Relaxed structures: HfPtGe

Films of HfPtGe with (10-10) faces were cut to different thicknesses. Each has the bulk's composition, and bare surfaces. Indices refer to the conventional cell of the ordered crystal (P-62m). The in-plane lattice was held at the bulk's, and all atoms relaxed.

The (10-10) surface of HfPtGe (P-62m), 5.8 Å film, relaxed in r2SCAN:
9
Lattice="6.7222 0 0 0 3.8897 0 0 0 17.7868" pbc="T T F"
Hf 4.742 0 6.764
Ge 0.094 1.945 6.817
Pt 2.7 1.945 7.263
Hf 0.406 0 8.893
Ge 3.023 0 8.893
Pt 5.027 1.945 8.893
Pt 2.7 1.945 10.524
Hf 4.742 0 11.023
Ge 0.094 1.945 10.97

The (10-10) surface of HfPtGe (P-62m), 5.8 Å film, relaxed in PBEsol:
9
Lattice="6.6798 0 0 0 3.8718 0 0 0 17.7868" pbc="T T F"
Hf 4.711 0 6.78
Ge 0.107 1.936 6.813
Pt 2.668 1.936 7.287
Hf 0.401 0 8.893
Ge 3.006 0 8.893
Pt 4.999 1.936 8.893
Pt 2.668 1.936 10.5
Hf 4.711 0 11.007
Ge 0.107 1.936 10.974

The (10-10) surface of HfPtGe (P-62m), 11.6 Å film, relaxed in r2SCAN:
18
Lattice="6.7222 0 0 0 3.8897 0 0 0 23.5733" pbc="T T F"
Hf 4.761 0 6.733
Ge 0.073 1.945 6.708
Pt 2.616 1.945 7.394
Hf 0.517 0 8.72
Pt 5.022 1.945 8.804
Ge 3.18 0 8.957
Ge 0.03 1.945 10.649
Pt 2.581 1.945 10.564
Hf 4.747 0 11.304
Hf 1.386 0 12.269
Ge 3.392 1.945 12.924
Pt 5.942 1.945 13.009
Ge 6.541 0 14.616
Pt 1.661 1.945 14.769
Hf 3.878 0 14.853
Pt 5.977 1.945 16.18
Hf 1.4 0 16.841
Ge 3.434 1.945 16.866

The (10-10) surface of HfPtGe (P-62m), 11.6 Å film, relaxed in PBEsol:
18
Lattice="6.6798 0 0 0 3.8718 0 0 0 23.5733" pbc="T T F"
Ge 0.07 1.936 6.714
Hf 4.75 0 6.767
Pt 2.52 1.936 7.499
Hf 0.524 0 8.74
Pt 5.004 1.936 8.795
Ge 3.199 0 8.981
Pt 2.559 1.936 10.545
Ge 0.023 1.936 10.668
Hf 4.729 0 11.313
Hf 1.389 0 12.261
Ge 3.363 1.936 12.905
Pt 5.899 1.936 13.028
Ge 6.539 0 14.592
Hf 3.864 0 14.833
Pt 1.665 1.936 14.778
Pt 5.86 1.936 16.075
Hf 1.41 0 16.806
Ge 3.41 1.936 16.86

The (10-10) surface of HfPtGe (P-62m), 17.4 Å film, relaxed in r2SCAN:
27
Lattice="6.7222 0 0 0 3.8897 0 0 0 29.3598" pbc="T T F"
Ge 0.124 1.945 6.581
Hf 4.893 0 6.677
Pt 2.459 1.945 7.57
Hf 0.601 0 8.648
Pt 5.134 1.945 8.641
Ge 3.36 0 8.928
Pt 2.458 1.945 10.478
Ge 6.683 1.945 10.649
Hf 4.748 0 11.289
Hf 1.329 0 12.264
Ge 3.334 1.945 12.797
Pt 5.868 1.945 13.039
Hf 3.886 0 14.68
Ge 6.605 0 14.68
Pt 1.639 1.945 14.68
Pt 5.868 1.945 16.321
Ge 3.334 1.945 16.563
Hf 1.329 0 17.096
Hf 4.748 0 18.071
Ge 6.683 1.945 18.711
Pt 2.458 1.945 18.882
Ge 3.36 0 20.432
Hf 0.601 0 20.712
Pt 5.134 1.945 20.719
Pt 2.459 1.945 21.789
Hf 4.893 0 22.682
Ge 0.124 1.945 22.779

The (10-10) surface of HfPtGe (P-62m), 17.4 Å film, relaxed in PBEsol:
27
Lattice="6.6798 0 0 0 3.8718 0 0 0 29.3598" pbc="T T F"
Ge 0.115 1.936 6.648
Hf 4.813 0 6.727
Pt 2.483 1.936 7.574
Hf 0.579 0 8.721
Pt 5.083 1.936 8.706
Ge 3.31 0 8.975
Pt 2.464 1.936 10.481
Ge 6.654 1.936 10.69
Hf 4.722 0 11.312
Hf 1.332 0 12.281
Ge 3.32 1.936 12.802
Pt 5.838 1.936 13.077
Hf 3.873 0 14.68
Ge 6.583 0 14.68
Pt 1.636 1.936 14.68
Pt 5.838 1.936 16.283
Ge 3.32 1.936 16.558
Hf 1.332 0 17.079
Hf 4.722 0 18.048
Ge 6.654 1.936 18.67
Pt 2.464 1.936 18.879
Ge 3.31 0 20.385
Hf 0.579 0 20.639
Pt 5.083 1.936 20.654
Pt 2.483 1.936 21.786
Hf 4.813 0 22.632
Ge 0.115 1.936 22.711
